Crystal record: Ti2Se3Te (P-6m2)

Ti2Se3Te was built from Mo2Se3Te (P-6m2) by replacing Mo by Ti.

Method
rev-vdW-DF2: plane-wave DFT (VASP), gave the structure
HSE06+D3(BJ): hybrid DFT (VASP), at the rev-vdW-DF2 geometry
TASK: meta-GGA DFT (VASP), at the rev-vdW-DF2 geometry
r2SCAN+D3(BJ): meta-GGA DFT (GPAW), relaxed for itself

Computing times, on virtual CPUs of a shared Intel Xeon server
Method | k-points | One run
rev-vdW-DF2 (VASP) | 11×11×1 | not given
TASK (VASP) | 11×11×1 | not given
r2SCAN+D3(BJ) (GPAW) | 11×11×1 | 1.8 min on 8 CPUs
HSE06+D3(BJ) (VASP) | 10×10×1 | not given
One run is the wall time to compute the 12-atom cell from scratch, at fixed geometry with those k-points, plus any analysis of its bands, orbitals and charges, which differs between methods. HSE06+D3(BJ) (VASP) takes its exact exchange from every second k-point along each axis.

HSE06+D3(BJ) tends to make a metal's bands too wide and its moments too large, so a GGA is often nearer to measurement. TASK is a meta-GGA for band gaps, whose exchange depends strongly on the kinetic energy density, with LDA correlation. The density of states is a broadened average over interpolated bands, and can be 20% or more from the value at the Fermi level itself.

Structure
data_Ti2Se3Te
_symmetry_space_group_name_H-M 'P-6m2'
_symmetry_Int_Tables_number 187
_cell_length_a 3.528
_cell_length_b 3.528
_cell_length_c 25.646
_cell_angle_alpha 90
_cell_angle_beta 90
_cell_angle_gamma 120
loop_
_atom_site_label
_atom_site_fract_x
_atom_site_fract_y
_atom_site_fract_z
Se1 0.6667 0.3333 0.1793
Se2 0.6667 0.3333 0.3037
Se3 0 0 0.0622
Ti1 0.6667 0.3333 0
Ti2 0.6667 0.3333 0.5
Ti3 0 0 0.2412
Te1 0 0 0.4274

Properties
Property | Method and value
Formation energy (eV/atom) | rev-vdW-DF2 gives −0.905, r2SCAN+D3(BJ) gives −1.036
Volume per atom (Å³) | rev-vdW-DF2 gives 23.04, r2SCAN+D3(BJ) gives 23.21
Density of states within 0.4 eV of E_F (states/eV per atom) | rev-vdW-DF2 gives 0.68, HSE06+D3(BJ) gives 0.29, TASK gives 0.49, r2SCAN+D3(BJ) gives 0.54

It has no band gap in rev-vdW-DF2, and the states at the Fermi level are mainly Ti d. It has none in HSE06+D3(BJ) either.